Computed properties of W2Mo3Se10 (Cm)

The starting structure is that of MoSe2 (R3m), with 2/5 of the Mo replaced by W in one ordered arrangement.

Method
r2SCAN+D3(BJ): meta-GGA DFT (our DFT code), gave the structure
HSE06+D3(BJ): hybrid DFT (our DFT code), at the r2SCAN+D3(BJ) geometry
rVV10: plane-wave DFT (our DFT code), relaxed for itself

Computing times, on virtual CPUs of a shared AMD EPYC server
Method | k-points | One run
r2SCAN+D3(BJ) (our DFT code) | 8×4×8 | 2 min on 4 CPUs
r2SCAN+D3(BJ) (VASP) | 8×4×8 | not given
rVV10 (our DFT code) | 8×4×8 | 2.3 min on 2 CPUs
r2SCAN+rVV10 (VASP) | 8×4×8 | not given
r2SCAN-L (VASP) | 8×4×8 | not given
HSE06+D3(BJ) (our DFT code) | 5×2×5 | 1.9 min on 4 CPUs
One run is the wall time to compute the 15-atom cell from scratch, at fixed geometry with those k-points, plus any analysis of its bands, orbitals and charges, which differs between methods. Semilocal runs correct the energies, forces and stresses of HSE06+D3(BJ) (our DFT code) for a coarse k-mesh, and a single run's time leaves them out.

Spin-orbit coupling is left out of the properties listed below, though the crystal holds W. The HSE06+D3(BJ) k-mesh is coarse, which can put its gap about 0.05 eV off.

Structure
The crystal is monoclinic (Cm). Its primitive cell in extended XYZ format, in Å:
15
Lattice="0 3.3026 0 -0.3542 0 7.5386 12.3426 -1.6513 0.2625" pbc="T T T"
Se 4.102 0 0.691
Se 2.296 0 3.468
Se 6.5 1.651 2.248
Se 4.692 1.651 5.028
Se 8.893 0 3.81
Se 7.087 0 6.585
Se 11.295 1.651 5.374
Se 9.844 1.651 0.61
Se 1.351 1.651 6.667
Se 12.237 0 2.173
Mo 6.394 0 4.157
Mo 8.787 1.651 5.715
Mo 1.595 0 1.036
W 11.198 0 7.284
W 4.003 1.651 2.601

Properties
Band gap (eV): r2SCAN+D3(BJ) gives 1.06, HSE06+D3(BJ) gives 1.44, rVV10 gives 0.86
Formation energy (eV/atom): r2SCAN+D3(BJ) gives −0.698, rVV10 gives −0.541
Volume per atom (Å³): r2SCAN+D3(BJ) gives 20.51, rVV10 gives 21.34
Harmonic-mean hole mass (m_e): r2SCAN+D3(BJ) gives 0.88, HSE06+D3(BJ) gives 0.81, rVV10 gives 0.94

In r2SCAN+D3(BJ) the gap is indirect; the valence edge is mainly Mo d, Se p and W d. The machine-learned potential PET-OMAD-S+D3(BJ) disagrees on the volume per atom, giving 18.68 Å³.

Stability
At 0 K, the machine-learned potential PET-OMAD-S+D3(BJ) finds no imaginary vibration in a supercell of 60 atoms.